Relaxed structures: Te

Films of Te with (0001) faces were cut to different thicknesses. Each has the bulk's composition, and bare surfaces. The in-plane lattice was held at the bulk's, and all atoms relaxed.

The (0001) surface of Te (P3121), 9.9 Å film, relaxed in PBE (Quantum ESPRESSO):
5
Lattice="4.4918 0 0 -2.2459 3.89 0 0 0 20.9563" pbc="T T F"
Te 1.645 2.733 6.897
Te -0.954 3.826 8.536
Te -0.772 1.337 10.478
Te 1.656 2.739 12.42
Te -0.944 3.832 14.059
